Relaxed structures: BN

In BN, a fraction x of the N atoms was replaced by As. Every composition used one cell of 8 atoms with 4 of these sites, and the atoms and the lattice relaxed.

BN (F-43m), relaxed in SCAN (VASP):
{"group": "F-43m", "cell": {"a": 3.607}, "sites": [["B", "4a", 0, 0, 0], ["N", "4c", 0.25, 0.25, 0.25]]}

B4AsN3 (P-43m), relaxed in LDA (VASP):
{"group": "P-43m", "cell": {"a": 3.92}, "sites": [["As", "1a", 0, 0, 0], ["B", "4e", 0.2747, 0.2747, 0.7253], ["N", "3c", 0, 0.5, 0.5]]}

B2AsN (P-4m2), relaxed in SCAN (VASP):
{"group": "P-4m2", "cell": {"a": 2.985, "c": 4.276}, "sites": [["As", "1a", 0, 0, 0], ["B", "2g", 0, 0.5, 0.3019], ["N", "1c", 0.5, 0.5, 0.5]]}
